Relaxed structures from a DFT study of interstitial As in TiO2 (I41/amd)

They can include metastable forms and reference structures, such as a clean host or a free molecule. Learned potentials proposed many of the starting structures, and made any amorphous part.

A periodic cell (AsO96Ti48, charge +4, atomic moments summing to 0.9 μB), relaxed in r2SCAN:
145
Lattice="0 -7.5551 9.58 0 7.5551 9.58 -11.3326 -7.5551 0" pbc="T T T"
O -3.772 -2.835 0.792
Ti -7.55 -4.734 1.166
O -5.679 -4.72 1.602
O -1.867 -0.987 1.64
O -7.532 -4.785 3.203
O -3.769 -4.722 3.177
O -3.812 -0.899 3.201
As -0.005 0.94 3.153
O -0.006 -0.915 3.29
Ti -9.293 -8.682 3.606
Ti -5.613 -4.73 3.603
Ti -9.292 -4.555 3.606
Ti -2.051 -1.121 3.606
O -9.726 -6.616 3.909
O -1.618 0.941 3.908
O -5.628 -6.616 4
O -1.883 -2.883 3.986
O -5.674 -2.838 3.991
O -9.371 -8.487 5.54
O -9.369 -4.749 5.541
O -1.976 -0.926 5.541
O -1.974 2.811 5.54
O -5.661 -4.727 5.578
O -1.886 -4.723 5.585
O -5.686 -0.95 5.577
Ti -9.43 -10.42 6.022
Ti -5.649 -6.617 5.977
Ti -1.917 -2.857 6.02
Ti -9.43 -2.82 6.02
Ti -5.673 -2.838 5.978
Ti -9.41 -6.621 6.077
Ti -1.934 0.944 6.077
O -7.54 -6.618 6.385
O -3.774 -6.614 6.404
O -7.557 -2.834 6.394
O -3.789 -2.839 6.394
O -0.007 -2.769 6.371
O -3.805 0.941 6.388
O -0.007 0.939 6.371
O -0.007 4.648 6.371
O -9.449 -10.396 7.965
O -9.439 -6.618 7.963
O -5.658 -6.615 7.98
O -1.89 -6.615 7.986
O -9.448 -2.838 7.963
O -5.673 -2.838 7.977
O -1.897 -2.839 7.964
O -5.687 0.939 7.981
O -1.906 0.941 7.964
O -1.897 4.72 7.966
Ti -0.008 -2.774 8.32
Ti -0.006 0.939 8.349
Ti -0.007 4.652 8.321
Ti -7.543 -10.387 8.387
Ti -7.506 -6.616 8.393
Ti -3.777 -6.612 8.389
Ti -7.543 -2.847 8.386
Ti -3.803 -2.83 8.387
Ti -7.57 0.937 8.387
Ti -3.839 0.941 8.394
O -7.559 -8.506 8.779
O -3.782 -8.502 8.795
O -7.56 -4.727 8.78
O -3.781 -4.725 8.796
O -0.006 -4.702 8.765
O -7.563 -0.95 8.796
O -3.783 -0.948 8.782
O -0.006 -0.932 8.763
O -3.784 2.83 8.781
O -0.005 2.81 8.762
O -0.005 6.58 8.765
O -0.008 -2.793 10.348
O -0.007 0.939 10.341
O -0.01 4.671 10.348
O -7.576 -10.395 10.371
O -7.546 -6.617 10.358
O -3.744 -6.613 10.378
O -0.005 -6.616 10.351
O -7.575 -2.84 10.371
O -3.772 -2.836 10.371
O -7.604 0.937 10.377
O -3.805 0.941 10.361
Ti -0.006 -4.61 10.648
Ti -0.006 6.489 10.648
Ti -3.796 -8.499 10.749
Ti -3.795 -4.726 10.75
Ti -7.549 -0.95 10.746
Ti -7.557 -8.508 10.759
Ti -7.556 -4.729 10.759
Ti -3.79 -0.947 10.76
Ti -0.007 -0.909 10.775
Ti -3.79 2.832 10.759
Ti -0.006 2.788 10.775
O -9.479 -12.242 11.22
O -9.453 -8.481 11.177
O -5.668 -8.51 11.181
O -9.453 -4.753 11.177
O -5.667 -4.721 11.18
O -1.866 -4.686 11.219
O -9.48 -0.994 11.22
O -5.68 -0.958 11.181
O -1.895 -0.923 11.178
O -1.894 2.803 11.177
O -7.576 -8.502 12.757
O -3.811 -4.773 12.781
O -7.575 -4.731 12.756
O -3.77 -0.95 12.757
O -7.533 -0.892 12.782
O -0.007 -0.923 12.754
O -0.007 2.803 12.754
O -0.005 -4.759 12.869
Ti -9.459 -8.454 13.155
Ti -5.733 -8.501 13.182
Ti -9.459 -4.781 13.153
Ti -5.732 -4.728 13.181
Ti -2.049 -4.547 13.187
Ti -5.614 -0.949 13.182
Ti -1.887 -0.894 13.154
Ti -1.887 2.778 13.154
O -9.456 -10.347 13.565
O -9.447 -6.617 13.591
O -5.708 -6.615 13.58
O -9.453 -2.889 13.566
O -5.675 -2.838 13.572
O -1.884 -2.786 13.568
O -1.9 0.941 13.591
O -9.462 -8.508 15.164
O -9.463 -4.727 15.165
O -5.686 -4.726 15.157
O -5.661 -0.951 15.158
O -1.886 -0.948 15.166
Ti -9.446 -6.619 15.593
Ti -5.694 -6.615 15.559
Ti -5.674 -2.839 15.56
Ti -1.917 -2.81 15.602
Ti -1.9 0.943 15.594
O -7.571 -6.616 15.984
O -7.557 -2.844 15.975
O -3.789 -2.834 15.975
O -0.007 0.94 15.984
O -9.456 -6.617 17.565
O -5.673 -2.838 17.558
Ti -0.006 0.939 17.941
Ti -3.803 -2.841 17.967
O -7.562 -4.729 18.375

A periodic cell (AsO48Ti24, charge +1), relaxed in r2SCAN:
73
Lattice="0 0 9.58 -7.5551 7.5551 0 -9.4438 -1.8888 4.79" pbc="T T T"
Ti -7.566 6.585 1.103
Ti -3.749 2.821 1.19
O -5.636 2.826 1.612
O -9.428 6.577 1.621
O -3.74 2.661 3.172
O -7.535 2.95 3.164
O -11.33 6.721 3.169
O -7.55 6.091 3.371
Ti -5.635 -0.97 3.531
Ti -9.427 2.808 3.53
Ti -5.618 2.75 3.576
Ti -9.42 6.417 3.592
O -1.46 0.948 3.819
O -9.35 0.966 3.917
O -5.747 0.917 3.978
O -5.4 4.628 4.001
O -13.172 4.723 3.963
O -9.686 4.664 3.979
O -9.681 -0.942 5.31
O -5.705 -0.962 5.526
O -9.379 2.868 5.533
O -9.509 6.623 5.518
O -13.252 2.835 5.568
O -5.734 2.805 5.589
Ti -9.454 0.974 5.905
Ti -1.907 0.954 5.948
Ti -5.71 0.896 5.979
Ti -13.253 4.733 5.971
Ti -9.483 4.693 6.005
Ti -5.648 4.668 6.008
O -3.805 0.955 6.324
O -7.588 0.893 6.407
O -11.316 1.05 6.383
O -15.146 4.701 6.374
O -11.363 4.72 6.401
O -7.565 4.781 6.352
As -9.43 -0.943 7.48
O -1.895 0.974 7.846
O -5.651 4.756 7.94
O -5.672 0.847 7.958
O -9.465 4.633 7.961
O -13.261 4.877 7.952
O -9.441 1.469 8.154
Ti -3.799 0.971 8.327
Ti -7.567 4.752 8.315
Ti -7.563 1.139 8.389
Ti -11.312 1.165 8.373
Ti -15.115 4.501 8.383
Ti -11.381 4.8 8.373
O -7.958 -0.951 8.644
O -7.528 6.592 8.7
O -3.8 2.826 8.764
O -11.582 2.924 8.792
O -7.306 2.893 8.769
O -11.256 6.638 8.769
O -11.384 0.941 10.292
O -7.499 0.933 10.309
O -3.728 0.957 10.325
O -15.068 4.714 10.298
O -7.626 4.687 10.319
O -11.301 4.739 10.379
Ti -7.547 -0.959 10.735
Ti -11.348 2.872 10.797
Ti -7.519 2.872 10.799
Ti -11.291 6.65 10.771
O -5.647 -0.953 11.116
O -9.444 -0.939 11.069
O -9.433 2.78 11.14
O -13.218 2.832 11.183
O -7.553 -0.986 12.659
O -11.339 2.756 12.736
Ti -9.432 -0.937 13.042
Ti -13.22 2.831 13.172

A periodic cell (AsO48Ti24, charge +3), relaxed in r2SCAN:
73
Lattice="0 0 9.58 -7.5551 7.5551 0 -9.4438 -1.8888 4.79" pbc="T T T"
Ti -3.76 2.807 1.196
Ti -7.516 6.652 1.25
O -9.411 6.654 1.614
O -5.629 2.853 1.697
O -3.644 2.884 3.218
O -11.257 6.591 3.193
O -7.511 6.608 3.204
O -7.527 2.893 3.378
Ti -9.59 3.007 3.622
Ti -5.426 2.98 3.629
Ti -13.054 6.426 3.608
Ti -9.375 6.674 3.606
As -7.521 0.988 3.712
O -5.538 0.941 3.916
O -9.515 0.967 3.925
O -1.793 0.98 4.012
O -13.135 4.643 4.03
O -9.443 4.793 4.028
O -5.596 4.768 4.023
O -5.581 -0.974 5.562
O -9.444 -0.949 5.552
O -7.526 0.973 5.564
O -13.201 2.796 5.603
O -5.566 2.829 5.57
O -9.521 2.862 5.578
O -9.4 6.639 5.603
Ti -5.557 0.907 5.949
Ti -9.495 0.98 5.944
Ti -1.842 0.962 5.991
Ti -13.182 4.678 6.031
Ti -5.648 4.675 6.034
Ti -9.428 4.763 6.031
O -11.304 0.893 6.399
O -3.743 0.962 6.397
O -11.306 4.744 6.424
O -7.54 4.65 6.426
O -15.066 4.779 6.422
O -5.795 0.931 7.859
O -9.254 0.951 7.862
O -1.944 0.902 8.007
O -13.189 4.676 8.003
O -9.423 4.728 8.003
O -5.66 4.716 7.999
Ti -3.827 0.909 8.384
Ti -11.196 0.97 8.393
Ti -11.308 4.721 8.396
Ti -7.559 4.683 8.387
Ti -15.06 4.75 8.391
Ti -7.521 0.922 8.66
O -11.216 2.828 8.793
O -3.805 2.796 8.8
O -7.599 6.548 8.812
O -11.37 6.609 8.79
O -7.509 -0.96 8.883
O -7.532 2.838 8.906
O -3.83 0.927 10.365
O -11.241 0.957 10.369
O -15.13 4.677 10.417
O -11.303 4.72 10.379
O -7.492 4.75 10.438
O -7.523 0.93 10.502
Ti -11.322 2.842 10.774
Ti -7.534 2.961 10.844
Ti -11.284 6.602 10.777
Ti -7.514 -1.09 10.87
O -5.637 -1.006 11.237
O -13.198 2.813 11.192
O -9.424 -0.951 11.255
O -9.402 2.893 11.255
O -11.363 2.844 12.768
O -7.53 -1.143 12.885
Ti -9.574 -1.112 13.195
Ti -13.247 2.769 13.184

A periodic cell (AsO48Ti24, charge +5), relaxed in r2SCAN:
73
Lattice="0 0 9.58 -7.5551 7.5551 0 -9.4438 -1.8888 4.79" pbc="T T T"
Ti -3.73 2.799 1.104
Ti -7.533 6.55 1.227
O -5.621 2.793 1.518
O -9.452 6.517 1.579
O -7.534 2.735 3.097
O -3.773 2.819 3.107
O -11.336 6.481 3.156
O -7.574 6.501 3.162
Ti -9.44 2.788 3.369
Ti -9.483 6.512 3.502
Ti -5.675 -1.001 3.557
Ti -5.664 2.754 3.56
O -1.927 0.817 3.942
O -5.599 0.891 3.944
O -5.683 4.638 3.976
O -13.245 4.672 3.958
O -9.438 4.551 4.054
O -9.432 1.016 4.2
O -5.681 -1 5.538
O -13.151 2.788 5.534
O -5.745 2.762 5.529
O -9.46 -0.938 5.602
O -9.408 6.589 5.558
Ti -5.645 0.879 5.903
Ti -5.714 4.636 5.938
Ti -13.228 4.679 5.932
Ti -9.459 4.833 5.921
As -9.422 0.794 5.984
Ti -1.888 0.941 5.995
O -9.435 2.673 6.132
O -11.23 0.822 6.34
O -7.636 0.801 6.346
O -3.78 0.897 6.342
O -15.113 4.671 6.371
O -11.324 4.74 6.393
O -7.577 4.718 6.422
O -9.441 0.814 7.912
O -5.659 0.936 7.902
O -1.879 0.965 7.943
Ti -9.432 2.801 7.997
O -13.258 4.6 7.951
O -5.645 4.646 7.965
O -9.449 4.666 8.015
Ti -11.468 0.701 8.348
Ti -3.751 0.953 8.338
Ti -7.406 0.694 8.361
Ti -15.149 4.592 8.363
Ti -11.501 4.842 8.355
Ti -7.409 4.872 8.376
O -11.159 2.768 8.672
O -7.711 2.786 8.677
O -3.759 2.803 8.742
O -11.358 6.614 8.744
O -7.521 -1.066 8.756
O -7.541 6.67 8.783
O -11.37 0.896 10.264
O -7.511 0.898 10.273
O -3.762 0.897 10.329
O -11.401 4.662 10.294
O -7.511 4.68 10.305
O -15.155 4.654 10.357
Ti -7.544 -1.04 10.772
Ti -11.439 2.814 10.75
Ti -7.445 2.762 10.752
Ti -11.352 6.595 10.761
O -13.253 2.765 11.124
O -9.438 2.781 11.097
O -5.673 -0.988 11.155
O -9.442 -0.898 11.181
O -7.565 -0.935 12.747
O -11.332 2.772 12.679
Ti -9.425 -0.928 13.136
Ti -13.203 2.816 13.153

A periodic cell (AsO48Ti24, charge +5), relaxed in HSE06:
73
Lattice="0 0 9.58 -7.5551 7.5551 0 -9.4438 -1.8888 4.79" pbc="T T T"
Ti -3.7 2.878 1.192
Ti -7.354 6.768 1.174
O -9.446 6.327 1.432
O -5.609 2.85 1.591
O -7.579 2.727 3.104
O -11.308 6.702 3.102
O -7.584 6.687 3.094
O -3.777 2.836 3.172
Ti -5.704 -0.927 3.601
Ti -9.412 2.71 3.606
Ti -5.633 2.805 3.602
Ti -9.481 6.721 3.608
O -9.436 4.718 3.947
O -9.453 0.903 3.97
O -5.661 0.939 4.004
O -1.877 0.975 3.97
O -13.136 4.726 4.002
O -5.736 4.71 4.001
O -9.428 2.818 5.488
O -13.142 2.852 5.547
O -9.479 6.616 5.49
O -5.625 -0.955 5.56
O -9.498 -0.923 5.58
O -5.727 2.835 5.561
Ti -9.443 4.715 5.753
Ti -13.177 4.745 5.922
Ti -5.711 4.69 5.921
Ti -9.413 0.947 6.001
Ti -5.667 0.941 5.985
Ti -1.92 0.93 5.999
O -15.047 4.705 6.349
O -7.557 0.908 6.388
O -11.309 0.981 6.406
O -3.778 0.99 6.389
O -11.207 4.725 6.508
O -7.686 4.712 6.512
O -1.904 0.85 7.946
O -5.667 0.931 7.942
O -9.43 1.014 7.947
O -13.278 4.716 7.957
O -5.612 4.725 7.956
Ti -7.544 0.922 8.348
Ti -11.317 0.979 8.34
Ti -3.79 0.956 8.346
Ti -11.524 4.742 8.339
Ti -7.364 4.689 8.346
Ti -15.184 4.726 8.404
O -9.446 4.718 8.646
O -7.566 -0.956 8.793
O -11.443 2.847 8.827
O -7.426 2.829 8.829
O -3.763 2.833 8.793
O -11.458 6.604 8.83
O -7.446 6.589 8.832
O -15.207 4.693 10.337
O -11.283 0.915 10.369
O -7.606 0.902 10.367
O -3.734 0.98 10.369
As -9.445 4.719 10.354
O -11.235 4.721 10.464
O -7.654 4.713 10.463
Ti -11.537 2.669 10.748
Ti -7.633 -0.999 10.767
Ti -3.987 -0.77 10.764
Ti -7.35 2.651 10.767
O -9.443 3.111 11.014
O -13.288 2.838 11.139
O -9.47 -0.975 11.196
O -5.728 -0.964 11.167
O -11.306 2.745 12.671
O -7.556 -0.968 12.75
Ti -9.462 -0.994 13.129
Ti -13.149 2.817 13.199

A periodic cell (AsO48Ti24, charge +4, net moment 1 μB), relaxed in HSE06:
73
Lattice="0 0 9.58 -7.5551 7.5551 0 -9.4438 -1.8888 4.79" pbc="T T T"
Ti -3.77 2.84 1.14
Ti -7.549 6.473 1.055
O -5.66 2.823 1.583
O -9.424 6.574 1.614
O -7.56 2.807 3.123
O -3.796 2.773 3.155
O -7.554 6.645 3.231
O -11.355 6.655 3.162
Ti -9.464 2.82 3.482
Ti -5.686 -0.972 3.573
Ti -5.704 2.752 3.555
Ti -9.592 6.437 3.555
O -1.585 0.945 3.88
O -9.45 4.69 3.946
O -5.693 0.921 3.987
O -9.445 0.956 3.968
O -13.213 4.719 3.974
O -5.641 4.661 3.959
O -5.714 -0.954 5.534
O -9.451 -0.944 5.522
O -13.23 2.832 5.532
O -5.688 2.823 5.541
O -9.442 2.874 5.525
O -9.521 6.638 5.489
Ti -5.676 0.922 5.935
Ti -9.451 1.085 5.852
Ti -13.229 4.714 5.928
Ti -1.911 0.973 6.029
Ti -5.651 4.68 5.976
Ti -9.473 4.769 5.983
O -11.312 1.007 6.402
O -7.579 0.988 6.407
O -3.788 0.955 6.372
O -15.136 4.662 6.402
O -11.345 4.741 6.372
O -7.557 4.774 6.356
As -9.444 -0.948 7.901
O -1.883 0.948 7.919
O -9.44 4.731 7.913
O -5.665 4.706 7.919
O -13.203 4.774 7.947
O -9.447 0.906 8.018
O -5.646 0.886 7.953
Ti -7.542 4.736 8.275
Ti -11.298 4.801 8.349
Ti -3.764 0.972 8.365
Ti -11.486 1.14 8.363
Ti -7.408 1.115 8.352
Ti -14.958 4.521 8.36
O -7.859 -0.948 8.667
O -7.542 2.863 8.736
O -3.771 2.833 8.763
O -11.353 2.888 8.75
O -11.29 6.63 8.777
O -7.545 6.596 8.756
O -11.407 0.931 10.281
O -7.486 0.917 10.282
O -3.751 0.953 10.325
O -15.045 4.737 10.279
O -11.325 4.732 10.331
O -7.568 4.681 10.317
Ti -11.329 6.632 10.727
Ti -7.538 -0.975 10.819
Ti -7.531 2.787 10.773
Ti -11.353 2.873 10.764
O -9.447 2.792 11.146
O -5.662 -0.95 11.16
O -9.447 -0.936 11.168
O -13.224 2.838 11.159
O -7.564 -0.967 12.709
O -11.337 2.834 12.71
Ti -9.449 -0.941 13.142
Ti -13.225 2.832 13.139

A periodic cell (AsO48Ti24, charge +3), relaxed in HSE06:
73
Lattice="0 0 9.58 -7.5551 7.5551 0 -9.4438 -1.8888 4.79" pbc="T T T"
Ti -7.554 6.574 1.04
Ti -3.754 2.833 1.161
O -5.644 2.839 1.591
O -9.392 6.636 1.631
O -7.543 2.862 3.128
O -3.769 2.742 3.154
O -11.333 6.648 3.158
O -7.549 6.545 3.34
Ti -9.446 2.802 3.494
Ti -5.662 -0.979 3.551
Ti -5.672 2.74 3.556
Ti -9.533 6.426 3.602
O -1.572 0.941 3.929
O -9.41 0.973 3.915
O -5.709 0.912 3.981
O -5.574 4.643 3.974
O -13.222 4.717 3.977
O -9.482 4.672 3.968
O -9.511 -0.94 5.283
O -5.702 -0.959 5.525
O -13.236 2.834 5.548
O -9.444 2.826 5.523
O -9.546 6.609 5.514
O -5.716 2.805 5.55
Ti -9.449 0.987 5.84
Ti -13.246 4.722 5.947
Ti -5.702 0.909 5.952
Ti -1.921 0.961 5.993
Ti -9.481 4.703 5.992
Ti -5.653 4.668 5.993
O -7.615 0.911 6.417
O -11.287 0.962 6.408
O -3.811 0.954 6.353
O -15.17 4.724 6.406
O -11.363 4.723 6.382
O -7.567 4.761 6.352
As -9.438 -0.955 7.868
O -5.667 0.901 7.947
O -1.896 0.957 7.871
O -9.456 4.689 7.919
O -5.663 4.695 7.921
O -13.23 4.801 7.944
O -9.449 1.006 8.114
Ti -3.783 0.978 8.343
Ti -7.557 4.754 8.286
Ti -11.428 1.149 8.39
Ti -7.466 1.127 8.397
Ti -15.014 4.509 8.392
Ti -11.331 4.812 8.352
O -7.863 -0.944 8.723
O -7.542 6.581 8.704
O -3.757 2.833 8.768
O -11.416 2.906 8.764
O -7.507 2.881 8.759
O -11.279 6.64 8.773
O -7.463 0.946 10.306
O -11.417 0.952 10.297
O -3.759 0.958 10.316
O -15.032 4.712 10.296
O -11.301 4.749 10.34
O -7.576 4.73 10.313
Ti -11.3 6.645 10.744
Ti -7.527 -0.962 10.783
Ti -11.349 2.883 10.781
Ti -7.522 2.855 10.779
O -9.445 -0.939 11.071
O -5.639 -0.949 11.144
O -9.437 2.802 11.142
O -13.223 2.836 11.173
O -7.549 -0.973 12.667
O -11.336 2.839 12.713
Ti -9.442 -0.938 13.044
Ti -13.224 2.831 13.147

A periodic cell (AsO48Ti24, charge +1), relaxed in HSE06:
73
Lattice="0 0 9.58 -7.5551 7.5551 0 -9.4438 -1.8888 4.79" pbc="T T T"
Ti -7.555 6.588 1.191
Ti -3.868 2.887 1.321
O -5.709 2.837 1.642
O -9.442 6.664 1.638
O -7.599 2.793 3.144
O -11.333 6.603 3.176
O -7.559 6.58 3.173
O -3.813 2.786 3.273
Ti -5.675 -1.055 3.574
Ti -5.764 2.735 3.644
Ti -9.449 2.803 3.611
Ti -9.438 6.594 3.565
O -9.465 0.917 4.032
O -5.688 0.869 3.963
O -13.208 4.676 4.016
O -9.428 4.713 4.018
O -5.645 4.694 4.016
O -1.83 0.974 4.058
O -9.555 -0.972 5.543
O -5.696 -0.994 5.548
O -6.201 2.681 5.5
O -13.294 2.831 5.616
O -9.435 2.795 5.587
O -9.491 6.582 5.589
Ti -5.891 0.854 5.927
Ti -5.704 4.772 5.908
Ti -1.822 0.785 5.959
Ti -9.508 0.883 5.996
Ti -9.435 4.644 5.991
Ti -13.241 4.683 5.977
O -3.845 1.081 6.236
As -3.812 3.014 6.296
O -7.666 0.714 6.442
O -11.332 4.715 6.39
O -15.131 4.751 6.405
O -7.563 4.789 6.392
O -11.357 0.962 6.49
O -1.949 0.908 7.913
O -5.683 1.032 7.901
O -5.638 4.584 7.904
O -9.435 4.715 7.943
O -9.463 0.971 8.024
O -13.223 4.71 7.964
Ti -7.516 4.709 8.349
Ti -11.321 4.802 8.32
Ti -7.57 0.932 8.416
Ti -11.328 0.996 8.362
Ti -3.807 0.999 8.42
Ti -15.105 4.719 8.367
O -7.527 -0.95 8.8
O -7.575 2.83 8.791
O -11.318 2.873 8.839
O -7.525 6.598 8.779
O -11.369 6.664 8.766
O -3.579 2.788 9.059
O -15.204 4.737 10.337
O -7.56 4.724 10.341
O -11.164 4.843 10.312
O -7.547 0.934 10.358
O -3.886 0.934 10.397
O -11.559 1.036 10.485
Ti -7.535 -0.949 10.775
Ti -7.565 2.847 10.753
Ti -11.236 3.103 10.765
Ti -11.337 6.7 10.801
O -5.676 -1.025 11.185
O -9.465 -0.905 11.171
O -9.424 2.846 11.181
O -13.131 3.256 11.166
O -7.588 -0.975 12.741
O -11.291 2.829 12.752
Ti -13.173 2.72 13.147
Ti -9.467 -0.964 13.162

A periodic cell (AsO48Ti24, net moment 1 μB), relaxed in HSE06:
73
Lattice="0 0 9.58 -7.5551 7.5551 0 -9.4438 -1.8888 4.79" pbc="T T T"
Ti -3.729 2.848 1.192
Ti -7.488 6.791 1.216
O -5.653 2.874 1.603
O -9.328 7.07 1.586
O -7.596 2.78 3.117
O -3.781 2.799 3.171
O -11.328 6.603 3.18
O -7.52 6.557 3.17
Ti -9.402 6.593 3.493
Ti -5.66 -0.969 3.596
Ti -9.461 2.835 3.612
Ti -5.658 2.803 3.596
O -5.671 0.93 4.001
O -1.839 0.913 3.996
O -9.48 0.957 3.97
O -13.191 4.731 4.02
O -9.363 4.697 4.044
O -5.667 4.696 4.005
O -9.256 -0.859 5.535
O -9.475 2.822 5.532
O -5.729 2.808 5.536
O -9.464 6.602 5.543
O -5.669 -0.938 5.59
O -13.195 2.853 5.579
Ti -5.737 4.7 5.942
Ti -5.643 0.93 5.984
Ti -1.896 0.875 5.978
Ti -9.403 0.983 5.989
Ti -9.502 4.759 5.971
Ti -13.172 4.743 6.051
O -11.308 0.916 6.4
O -7.543 1.007 6.42
O -3.786 0.953 6.39
O -11.309 4.745 6.442
O -7.524 4.742 6.398
O -15.062 4.754 6.416
O -9.354 4.643 7.856
O -9.423 0.946 7.958
O -5.656 0.925 7.962
O -1.898 0.929 7.954
O -13.204 4.684 7.986
O -5.67 4.796 8.004
Ti -11.302 0.898 8.362
Ti -7.531 0.943 8.372
Ti -3.764 0.952 8.384
Ti -15.036 4.714 8.378
Ti -7.508 4.759 8.366
Ti -11.184 4.712 8.518
O -7.543 -0.946 8.797
O -11.32 2.772 8.815
O -7.476 2.849 8.815
O -3.762 2.865 8.791
O -11.306 6.61 8.819
O -7.585 6.626 8.838
O -11.361 0.861 10.344
O -3.856 1.038 10.321
O -7.575 0.936 10.357
O -15.062 4.702 10.359
O -7.638 4.751 10.433
O -11.728 4.597 10.468
As -9.681 4.733 10.707
Ti -7.554 -0.987 10.776
Ti -11.583 2.666 10.759
Ti -7.439 2.745 10.753
Ti -11.42 6.735 10.802
O -9.492 2.877 11.016
O -9.451 -0.965 11.189
O -5.749 -0.875 11.235
O -13.327 2.606 11.227
O -11.339 2.837 12.696
O -7.581 -0.978 12.768
Ti -9.428 -0.918 13.134
Ti -13.24 2.85 13.222

A periodic cell (AsO48Ti24, charge +5), relaxed in DD-RSH-CAM:
73
Lattice="0 0 9.58 -7.5551 7.5551 0 -9.4438 -1.8888 4.79" pbc="T T T"
Ti -3.704 2.872 1.189
Ti -7.354 6.765 1.17
O -9.443 6.311 1.441
O -5.611 2.849 1.6
O -7.585 2.731 3.093
O -11.305 6.698 3.093
O -7.586 6.684 3.082
O -3.778 2.84 3.158
Ti -5.705 -0.927 3.605
Ti -9.415 2.708 3.613
Ti -5.634 2.804 3.601
Ti -9.48 6.721 3.615
O -9.455 0.902 3.983
O -5.663 0.94 4.015
O -1.877 0.977 3.983
O -13.138 4.723 4.014
O -9.438 4.717 3.953
O -5.741 4.711 4.012
O -13.145 2.85 5.534
O -9.431 2.817 5.481
O -5.718 2.835 5.547
O -9.472 6.619 5.484
O -5.629 -0.955 5.551
O -9.486 -0.925 5.573
Ti -9.442 4.716 5.754
Ti -13.184 4.745 5.925
Ti -5.704 4.691 5.925
Ti -9.413 0.944 6.001
Ti -5.668 0.941 5.985
Ti -1.92 0.935 6.001
O -7.557 0.92 6.402
O -11.312 0.973 6.416
O -3.779 0.974 6.402
O -15.048 4.702 6.359
O -11.199 4.726 6.518
O -7.692 4.712 6.517
O -5.668 0.935 7.932
O -1.901 0.858 7.938
O -9.433 1.011 7.938
O -13.277 4.715 7.944
O -5.611 4.724 7.943
Ti -7.543 0.924 8.349
Ti -11.322 0.976 8.341
Ti -3.792 0.957 8.347
Ti -11.523 4.742 8.342
Ti -7.363 4.69 8.342
Ti -15.182 4.73 8.403
O -9.444 4.718 8.648
O -7.572 -0.954 8.804
O -11.44 2.847 8.835
O -7.432 2.833 8.837
O -3.758 2.834 8.8
O -11.453 6.603 8.839
O -7.45 6.588 8.837
O -15.199 4.695 10.326
O -11.294 0.917 10.36
O -7.599 0.903 10.357
O -3.74 0.976 10.358
O -11.23 4.72 10.448
As -9.446 4.717 10.351
O -7.66 4.713 10.443
Ti -11.537 2.671 10.749
Ti -7.629 -0.995 10.77
Ti -3.986 -0.773 10.764
Ti -7.348 2.652 10.765
O -9.444 3.123 11.023
O -13.286 2.841 11.146
O -9.467 -0.972 11.207
O -5.724 -0.964 11.181
O -7.556 -0.969 12.74
O -11.304 2.747 12.661
Ti -9.456 -0.989 13.132
Ti -13.15 2.814 13.192

A periodic cell (AsO48Ti24, charge +4, net moment 1 μB), relaxed in DD-RSH-CAM:
73
Lattice="0 0 9.58 -7.5551 7.5551 0 -9.4438 -1.8888 4.79" pbc="T T T"
Ti -3.769 2.84 1.141
Ti -7.547 6.487 1.053
O -5.657 2.818 1.593
O -9.421 6.57 1.624
O -7.559 2.806 3.111
O -3.796 2.786 3.147
O -11.354 6.643 3.154
O -7.554 6.663 3.225
Ti -9.464 2.817 3.486
Ti -5.684 -0.972 3.574
Ti -5.702 2.756 3.555
Ti -9.589 6.431 3.557
O -1.575 0.944 3.896
O -5.686 0.924 3.997
O -9.445 0.959 3.969
O -13.221 4.72 3.988
O -9.446 4.686 3.952
O -5.652 4.665 3.968
O -5.714 -0.952 5.526
O -9.45 -0.946 5.483
O -13.228 2.832 5.52
O -5.686 2.823 5.529
O -9.444 2.868 5.515
O -9.518 6.636 5.481
Ti -9.452 1.069 5.847
Ti -5.675 0.926 5.938
Ti -13.227 4.714 5.929
Ti -1.915 0.966 6.035
Ti -5.649 4.679 5.976
Ti -9.471 4.761 5.979
O -3.791 0.947 6.385
O -11.31 1.003 6.411
O -7.579 0.988 6.414
O -15.136 4.666 6.412
O -11.343 4.744 6.381
O -7.557 4.768 6.366
As -9.444 -0.945 7.93
O -5.65 0.902 7.946
O -1.885 0.948 7.912
O -9.445 4.738 7.9
O -5.665 4.709 7.907
O -13.207 4.763 7.938
O -9.45 0.892 8.011
Ti -7.542 4.738 8.277
Ti -11.303 4.8 8.346
Ti -3.767 0.972 8.364
Ti -11.486 1.145 8.361
Ti -7.414 1.122 8.35
Ti -14.96 4.521 8.362
O -7.87 -0.943 8.684
O -7.55 2.867 8.744
O -3.769 2.833 8.777
O -11.345 2.889 8.76
O -11.305 6.63 8.787
O -7.546 6.595 8.758
O -11.408 0.923 10.272
O -7.487 0.916 10.272
O -3.744 0.951 10.316
O -15.043 4.739 10.272
O -11.324 4.73 10.318
O -7.563 4.685 10.306
Ti -11.326 6.628 10.728
Ti -7.533 -0.973 10.827
Ti -7.528 2.793 10.77
Ti -11.354 2.87 10.764
O -9.446 -0.94 11.17
O -5.656 -0.944 11.174
O -13.223 2.835 11.169
O -9.445 2.794 11.156
O -7.563 -0.963 12.702
O -11.337 2.834 12.696
Ti -9.447 -0.941 13.138
Ti -13.223 2.833 13.14
